Relaxed structures: CsLiPbSe2

The outermost plane of Cs on both faces of a (001) film of CsLiPbSe2 was replaced by K, Rb or Tl. The film has 10 atoms in its cell. They relaxed, at the in-plane lattice that an earlier step gave it.

A (001) film of CsLiPbSe2, about 10 Å thick (on the ordered crystal's own axes), relaxed in PBEsol (VASP):
10
Lattice="7.9725 0.0014 0 -1.2682 4.3129 0 0 0 19.2879" pbc="T T F"
Se 4.356 3.624 6.539
Cs 2.398 0.705 6.569
Pb 6.375 1.875 7.604
Li 3.701 3.431 9.017
Se 1.213 2.7 9.259
Se 5.094 1.498 10.029
Li 2.606 0.766 10.271
Pb -0.068 2.323 11.684
Se 1.952 0.574 12.749
Cs 3.909 3.492 12.719

A (001) film of CsLiPbSe2, about 10 Å thick (on the ordered crystal's own axes), relaxed in LDA (our DFT code):
10
Lattice="7.9725 0.0014 0 -1.2682 4.3129 0 0 0 19.2879" pbc="T T F"
Se 4.364 3.626 6.618
Cs 2.452 0.721 6.651
Pb 6.379 1.876 7.639
Li 3.707 3.433 9.044
Se 1.235 2.706 9.26
Se 5.073 1.492 10.027
Li 2.6 0.765 10.244
Pb -0.072 2.322 11.649
Cs 3.856 3.477 12.636
Se 1.943 0.571 12.67

A (001) film of CsLiPbSe2, about 10 Å thick (on the ordered crystal's own axes), relaxed in r2SCAN (our DFT code):
10
Lattice="7.9725 0.0014 0 -1.2682 4.3129 0 0 0 19.2879" pbc="T T F"
Cs 2.258 0.664 6.525
Se 4.285 3.603 6.481
Pb 6.328 1.861 7.525
Li 3.671 3.422 8.993
Se 1.2 2.696 9.32
Se 5.107 1.502 9.967
Li 2.636 0.775 10.295
Pb -0.021 2.337 11.763
Se 2.022 0.595 12.807
Cs 4.049 3.534 12.763

A (001) film of CsLiPbSe2, about 10 Å thick (on the ordered crystal's own axes), with K for the outermost Cs, relaxed in PBEsol (VASP):
10
Lattice="7.9725 0.0014 0 -1.2682 4.3129 0 0 0 19.2003" pbc="T T F"
Se 4.339 3.619 6.543
K 2.711 0.797 6.847
Pb 6.379 1.876 7.599
Li 3.727 3.439 9.001
Se 1.233 2.705 9.148
Se 5.075 1.492 10.052
Li 2.58 0.759 10.199
Pb -0.072 2.322 11.601
K 3.597 3.401 12.353
Se 1.969 0.579 12.658

A (001) film of CsLiPbSe2, about 10 Å thick (on the ordered crystal's own axes), with K for the outermost Cs, relaxed in LDA (our DFT code):
10
Lattice="7.9725 0.0014 0 -1.2682 4.3129 0 0 0 19.2003" pbc="T T F"
Se 4.372 3.629 6.637
K 2.806 0.825 6.922
Pb 6.393 1.88 7.668
Li 3.741 3.443 9.04
Se 1.267 2.716 9.123
Se 5.04 1.482 10.077
Li 2.566 0.755 10.161
Pb -0.085 2.318 11.533
K 3.502 3.373 12.279
Se 1.935 0.569 12.564

A (001) film of CsLiPbSe2, about 10 Å thick (on the ordered crystal's own axes), with K for the outermost Cs, relaxed in r2SCAN (our DFT code):
10
Lattice="7.9725 0.0014 0 -1.2682 4.3129 0 0 0 19.2003" pbc="T T F"
Se 4.228 3.586 6.48
K 2.569 0.755 6.857
Pb 6.322 1.859 7.482
Li 3.689 3.428 8.966
Se 1.206 2.698 9.237
Se 5.101 1.5 9.963
Li 2.619 0.77 10.235
Pb -0.014 2.339 11.718
K 3.739 3.442 12.343
Se 2.079 0.611 12.72

A (001) film of CsLiPbSe2, about 10 Å thick (on the ordered crystal's own axes), with Rb for the outermost Cs, relaxed in PBEsol (VASP):
10
Lattice="7.9725 0.0014 0 -1.2682 4.3129 0 0 0 19.2003" pbc="T T F"
Se 4.347 3.621 6.516
Rb 2.556 0.752 6.697
Pb 6.375 1.875 7.577
Li 3.713 3.435 8.985
Se 1.222 2.702 9.185
Se 5.085 1.495 10.015
Li 2.594 0.763 10.215
Pb -0.068 2.323 11.623
Rb 3.751 3.446 12.503
Se 1.961 0.577 12.684

A (001) film of CsLiPbSe2, about 10 Å thick (on the ordered crystal's own axes), with Rb for the outermost Cs, relaxed in LDA (our DFT code):
10
Lattice="7.9725 0.0014 0 -1.2682 4.3129 0 0 0 19.2003" pbc="T T F"
Se 4.373 3.629 6.604
Rb 2.64 0.776 6.773
Pb 6.387 1.878 7.634
Li 3.725 3.438 9.018
Se 1.252 2.711 9.17
Se 5.056 1.487 10.031
Li 2.582 0.759 10.182
Pb -0.079 2.32 11.567
Rb 3.667 3.421 12.428
Se 1.935 0.569 12.596

A (001) film of CsLiPbSe2, about 10 Å thick (on the ordered crystal's own axes), with Rb for the outermost Cs, relaxed in r2SCAN (our DFT code):
10
Lattice="7.9725 0.0014 0 -1.2682 4.3129 0 0 0 19.2003" pbc="T T F"
Se 4.244 3.591 6.453
Rb 2.4 0.706 6.692
Pb 6.318 1.858 7.468
Li 3.676 3.424 8.953
Se 1.199 2.696 9.269
Se 5.108 1.502 9.931
Li 2.632 0.774 10.248
Pb -0.01 2.34 11.732
Rb 3.907 3.492 12.508
Se 2.063 0.607 12.748

A (001) film of CsLiPbSe2, about 10 Å thick (on the ordered crystal's own axes), with Tl for the outermost Cs, relaxed in PBEsol (VASP):
10
Lattice="7.9725 0.0014 0 -1.2682 4.3129 0 0 0 19.2003" pbc="T T F"
Se 4.371 3.628 6.562
Tl 2.969 0.873 6.916
Pb 6.49 1.908 7.582
Li 3.736 3.441 9.022
Se 1.202 2.696 9.201
Se 5.106 1.501 10
Li 2.571 0.756 10.178
Pb -0.182 2.289 11.618
Tl 3.338 3.325 12.284
Se 1.937 0.569 12.639

A (001) film of CsLiPbSe2, about 10 Å thick (on the ordered crystal's own axes), with Tl for the outermost Cs, relaxed in LDA (our DFT code):
10
Lattice="7.9725 0.0014 0 -1.2682 4.3129 0 0 0 19.2003" pbc="T T F"
Se 4.472 3.658 6.623
Tl 3.139 0.923 7.079
Pb 6.565 1.931 7.614
Li 3.781 3.455 9.029
Se 1.234 2.706 9.255
Se 5.073 1.492 9.945
Li 2.527 0.743 10.171
Pb -0.258 2.267 11.587
Tl 3.169 3.275 12.121
Se 1.836 0.54 12.578

A (001) film of CsLiPbSe2, about 10 Å thick (on the ordered crystal's own axes), with Tl for the outermost Cs, relaxed in r2SCAN (our DFT code):
10
Lattice="7.9725 0.0014 0 -1.2682 4.3129 0 0 0 19.2003" pbc="T T F"
Se 4.237 3.589 6.538
Tl 2.758 0.811 6.746
Pb 6.4 1.882 7.533
Li 3.689 3.428 9.025
Se 1.182 2.69 9.198
Se 5.126 1.507 10.003
Li 2.619 0.77 10.175
Pb -0.092 2.316 11.667
Tl 3.549 3.387 12.455
Se 2.071 0.609 12.662
